Relaxed structures: Sc3Ru2Ni

One point defect at a time was put into Sc3Ru2Ni: Sc-on-Ru antisite; H interstitial. The perfect cell has 24 atoms. Its lattice was held, and the atoms relaxed.

Sc3Ru2Ni (P4/mmm), relaxed in r2SCAN+SOC:
{"group": "P4/mmm", "cell": {"a": 3.202, "c": 9.406}, "sites": [["Ni", "1d", 0.5, 0.5, 0.5], ["Ru", "2h", 0.5, 0.5, 0.1733], ["Sc", "1a", 0, 0, 0], ["Sc", "2g", 0, 0, 0.3322]]}

A neutral Sc-on-Ru antisite in Sc3Ru2Ni (P4/mmm), 24-atom cell, relaxed in r2SCAN (doubtful: the result may have an error that comes from the set-up or the analysis):
{"group": "I4mm", "cell": {"a": 6.403, "c": 18.812}, "sites": [["Ni", "2a", 0, 0, 0.0008], ["Ni", "2a", 0, 0, 0.498], ["Ni", "4b", 0, 0.5, 0.0015], ["Ru", "2a", 0, 0, 0.1696], ["Ru", "2a", 0, 0, 0.6613], ["Ru", "2a", 0, 0, 0.8373], ["Ru", "4b", 0, 0.5, 0.1627], ["Ru", "4b", 0, 0.5, 0.3373], ["Sc", "2a", 0, 0, 0.3292], ["Sc", "8c", 0.239, 0.239, 0.7464], ["Sc", "8c", 0.2416, 0.2416, 0.9202], ["Sc", "8c", 0.2491, 0.2491, 0.0835]]}

A neutral Sc-on-Ru antisite in Sc3Ru2Ni (P4/mmm), 24-atom cell, relaxed in PBEsol (doubtful: the result may have an error that comes from the set-up or the analysis):
{"group": "I4mm", "cell": {"a": 6.351, "c": 18.641}, "sites": [["Ni", "2a", 0, 0, 0.0007], ["Ni", "2a", 0, 0, 0.4984], ["Ni", "4b", 0, 0.5, 0.0015], ["Ru", "2a", 0, 0, 0.1701], ["Ru", "2a", 0, 0, 0.6615], ["Ru", "2a", 0, 0, 0.8374], ["Ru", "4b", 0, 0.5, 0.1628], ["Ru", "4b", 0, 0.5, 0.3372], ["Sc", "2a", 0, 0, 0.3283], ["Sc", "8c", 0.2389, 0.2389, 0.7466], ["Sc", "8c", 0.2422, 0.2422, 0.9203], ["Sc", "8c", 0.249, 0.249, 0.0833]]}

A neutral Sc-on-Ru antisite in Sc3Ru2Ni (P4/mmm), 24-atom cell, relaxed in r2SCAN+SOC (doubtful: the result may have an error that comes from the set-up or the analysis):
{"group": "I4mm", "cell": {"a": 6.403, "c": 18.811}, "sites": [["Ni", "2a", 0, 0, 0.0008], ["Ni", "2a", 0, 0, 0.498], ["Ni", "4b", 0, 0.5, 0.0015], ["Ru", "2a", 0, 0, 0.1696], ["Ru", "2a", 0, 0, 0.6613], ["Ru", "2a", 0, 0, 0.8374], ["Ru", "4b", 0, 0.5, 0.1627], ["Ru", "4b", 0, 0.5, 0.3372], ["Sc", "2a", 0, 0, 0.3292], ["Sc", "8c", 0.239, 0.239, 0.7464], ["Sc", "8c", 0.2416, 0.2416, 0.9202], ["Sc", "8c", 0.2491, 0.2491, 0.0835]]}

A neutral H interstitial in Sc3Ru2Ni (P4/mmm), 24-atom cell, relaxed in r2SCAN:
{"group": "I4/mmm", "cell": {"a": 6.403, "c": 18.812}, "sites": [["H", "2b", 0, 0, 0.5], ["Ni", "4d", 0, 0.5, 0.25], ["Ni", "4e", 0, 0, 0.2513], ["Ru", "4e", 0, 0, 0.0863], ["Ru", "4e", 0, 0, 0.4079], ["Ru", "8g", 0, 0.5, 0.0871], ["Sc", "8h", 0.2475, 0.2475, 0], ["Sc", "16m", 0.2484, 0.2484, 0.1669]]}

A neutral H interstitial in Sc3Ru2Ni (P4/mmm), 24-atom cell, relaxed in PBEsol:
{"group": "I4/mmm", "cell": {"a": 6.351, "c": 18.641}, "sites": [["H", "2a", 0, 0, 0], ["Ni", "4d", 0, 0.5, 0.25], ["Ni", "4e", 0, 0, 0.2488], ["Ru", "4e", 0, 0, 0.0926], ["Ru", "4e", 0, 0, 0.4138], ["Ru", "8g", 0, 0.5, 0.0871], ["Sc", "8h", 0.2479, 0.2479, 0.5], ["Sc", "16m", 0.2482, 0.2482, 0.3329]]}

A neutral H interstitial in Sc3Ru2Ni (P4/mmm), 24-atom cell, relaxed in r2SCAN+SOC:
{"group": "I4/mmm", "cell": {"a": 6.403, "c": 18.811}, "sites": [["H", "2b", 0, 0, 0.5], ["Ni", "4d", 0, 0.5, 0.25], ["Ni", "4e", 0, 0, 0.2513], ["Ru", "4e", 0, 0, 0.0863], ["Ru", "4e", 0, 0, 0.4079], ["Ru", "8g", 0, 0.5, 0.0871], ["Sc", "8h", 0.2475, 0.2475, 0], ["Sc", "16m", 0.2484, 0.2484, 0.1669]]}
